Computed properties of MnRh2S4 (Fd-3m)

The starting structure is a calculated one from the Alexandria database (agm005906004).

How was it computed?
The geometry is from r2SCAN (VASP, 500 eV cutoff) under symmetry constraints. Single-point runs followed with G0W0@HSE06 (VASP).

Computing times, on virtual CPUs of a shared Intel Xeon server
Method | k-points | One run
r2SCAN (VASP) | 5×5×5 | not given
MS2 (GPAW) | 5×5×5 | 28 min on 6 CPUs
HSE06 (VASP) | 3×3×3 | not given
DD-r2SCANH (VASP) | 3×3×3 | not given
G0W0@HSE06 (VASP) | 2×2×2 | not given
evGW0@r2SCAN (VASP) | 2×2×2 | not given
PBEsol+DMFT (w2dynamics) | 6×6×6 | not given
One run is the wall time to compute the 14-atom cell from scratch, at fixed geometry with those k-points, plus any analysis of its bands, orbitals and charges, which differs between methods. One run of DD-r2SCANH (VASP) leaves out the run for its permittivity. DMFT's k-points and times are for primitive cells, which can have fewer atoms, and one run covers its bands and all the iterations of its loop.

The G0W0@HSE06 gap is rough, as its basis and k-mesh aren't fully converged. The formation energy's elemental references include antiferromagnetic fcc Mn and the S8 molecule. Bulk MnRh2S4 was computed with one antiparallel order, which can lower its symmetry. At its relaxed geometry under PBEsol, the parallel order ends about 235 meV per magnetic atom higher, and no other order was tried.

What does the calculation predict?
Band gap (eV): r2SCAN gives 0.90, G0W0@HSE06 gives 1.84
Formation energy (eV/atom): r2SCAN gives −0.784
Volume per atom (Å³): r2SCAN gives 17.92
Bulk modulus (GPa): r2SCAN gives 104

In r2SCAN the valence edge is mainly Rh d and S p. The self-consistent evGW0@r2SCAN in the program VASP gives a band gap of 1.40 eV. The machine-learned potential PET-OMat-S disagrees on the formation energy, giving −0.530 eV/atom. VdW-DF2 in the program VASP disagrees on the volume per atom, giving 19.34 Å³. Dynamical mean-field theory (PBEsol+DMFT in w2dynamics; U = 6 eV and J = 0.76 eV on Mn d; U = 4.5 eV and J = 0.67 eV on Rh d; a static U of 3 eV on S p) describes the paramagnet at 600 K. Such results depend on U and J, and a gap is typically 0.6 eV off. The paramagnet is an insulator, whose states are 42% Mn and Rh d just below the gap and 51% just above. It has a gap of about 1.1 eV and unscreened d moments of up to 4.7 μB.

What is known of its stability?
At 0 K, vdW-DF2 in the program VASP finds no imaginary vibration at the zone centre, though the machine-learned potential PET-OMat-S finds it unstable against strain.

Where are the atoms?
The crystal is cubic (Fd-3m). Its primitive cell in POSCAR format:
MnRh2S4
1.0
0 5.0061 5.0061
5.0061 0 5.0061
5.0061 5.0061 0
S Mn Rh
8 2 4
Direct
0.8882 0.8882 0.8882
0.3618 0.3618 0.3618
0.9145 0.3618 0.3618
0.3355 0.8882 0.8882
0.8882 0.8882 0.3355
0.3618 0.3618 0.9145
0.3618 0.9145 0.3618
0.8882 0.3355 0.8882
0.75 0.75 0.75
0.5 0.5 0.5
0.125 0.125 0.125
0.625 0.125 0.125
0.125 0.125 0.625
0.125 0.625 0.125